Relaxed structures: MnPtCu2

A uniaxial stress strained MnPtCu2 along [110]. Positive strain is tensile. Indices refer to the conventional cell of the ordered crystal (I4/mmm). On the tetragonal axes of the simpler crystal in which Mn and Pt aren't told apart, [110] is of the type <100>. The atoms and the rest of the lattice relaxed, so that the only stress is the imposed one.

MnPtCu2 (I4/mmm), +1.5% uniaxial strain along [110], spin-polarized, relaxed in r2SCAN:
{"group": "Fmmm", "cell": {"a": 5.29, "b": 5.368, "c": 7.495}, "sites": [["Cu", "8f", 0.25, 0.25, 0.25], ["Mn", "4a", 0, 0, 0], ["Pt", "4b", 0, 0, 0.5]]}

MnPtCu2 (I4/mmm), +1.5% uniaxial strain along [110], spin-polarized, relaxed in PBEsol:
{"group": "Fmmm", "cell": {"a": 5.219, "b": 5.299, "c": 7.44}, "sites": [["Cu", "8f", 0.25, 0.25, 0.25], ["Mn", "4a", 0, 0, 0], ["Pt", "4b", 0, 0, 0.5]]}

MnPtCu2 (I4/mmm), +1.5% uniaxial strain along [110], spin-polarized, relaxed in HSE06:
{"group": "Fmmm", "cell": {"a": 5.344, "b": 5.423, "c": 7.622}, "sites": [["Cu", "8f", 0.25, 0.25, 0.25], ["Mn", "4a", 0, 0, 0], ["Pt", "4b", 0, 0, 0.5]]}

MnPtCu2 (I4/mmm), +3% uniaxial strain along [110], spin-polarized, relaxed in r2SCAN:
{"group": "Fmmm", "cell": {"a": 5.292, "b": 5.447, "c": 7.415}, "sites": [["Cu", "8f", 0.25, 0.25, 0.25], ["Mn", "4a", 0, 0, 0], ["Pt", "4b", 0, 0, 0.5]]}

MnPtCu2 (I4/mmm), +3% uniaxial strain along [110], spin-polarized, relaxed in PBEsol:
{"group": "Fmmm", "cell": {"a": 5.22, "b": 5.377, "c": 7.366}, "sites": [["Cu", "8f", 0.25, 0.25, 0.25], ["Mn", "4a", 0, 0, 0], ["Pt", "4b", 0, 0, 0.5]]}

MnPtCu2 (I4/mmm), +3% uniaxial strain along [110], spin-polarized, relaxed in HSE06:
{"group": "Fmmm", "cell": {"a": 5.346, "b": 5.503, "c": 7.545}, "sites": [["Cu", "8f", 0.25, 0.25, 0.25], ["Mn", "4a", 0, 0, 0], ["Pt", "4b", 0, 0, 0.5]]}

MnPtCu2 (I4/mmm), +4.5% uniaxial strain along [110], spin-polarized, relaxed in r2SCAN:
{"group": "Fmmm", "cell": {"a": 5.295, "b": 5.526, "c": 7.333}, "sites": [["Cu", "8f", 0.25, 0.25, 0.25], ["Mn", "4a", 0, 0, 0], ["Pt", "4b", 0, 0, 0.5]]}

MnPtCu2 (I4/mmm), +4.5% uniaxial strain along [110], spin-polarized, relaxed in PBEsol:
{"group": "Fmmm", "cell": {"a": 5.222, "b": 5.455, "c": 7.289}, "sites": [["Cu", "8f", 0.25, 0.25, 0.25], ["Mn", "4a", 0, 0, 0], ["Pt", "4b", 0, 0, 0.5]]}

MnPtCu2 (I4/mmm), +4.5% uniaxial strain along [110], spin-polarized, relaxed in HSE06:
{"group": "Fmmm", "cell": {"a": 5.355, "b": 5.583, "c": 7.454}, "sites": [["Cu", "8f", 0.25, 0.25, 0.25], ["Mn", "4a", 0, 0, 0], ["Pt", "4b", 0, 0, 0.5]]}

MnPtCu2 (I4/mmm), +4.5% uniaxial strain along [110], other dimensions held, spin-polarized, relaxed in r2SCAN:
{"group": "Fmmm", "cell": {"a": 5.288, "b": 5.526, "c": 7.573}, "sites": [["Cu", "8f", 0.25, 0.25, 0.25], ["Mn", "4a", 0, 0, 0], ["Pt", "4b", 0, 0, 0.5]]}

MnPtCu2 (I4/mmm), +4.5% uniaxial strain along [110], other dimensions held, spin-polarized, relaxed in PBEsol:
{"group": "Fmmm", "cell": {"a": 5.22, "b": 5.455, "c": 7.514}, "sites": [["Cu", "8f", 0.25, 0.25, 0.25], ["Mn", "4a", 0, 0, 0], ["Pt", "4b", 0, 0, 0.5]]}

MnPtCu2 (I4/mmm), +4.5% uniaxial strain along [110], other dimensions held, spin-polarized, relaxed in HSE06:
{"group": "Fmmm", "cell": {"a": 5.343, "b": 5.583, "c": 7.698}, "sites": [["Cu", "8f", 0.25, 0.25, 0.25], ["Mn", "4a", 0, 0, 0], ["Pt", "4b", 0, 0, 0.5]]}
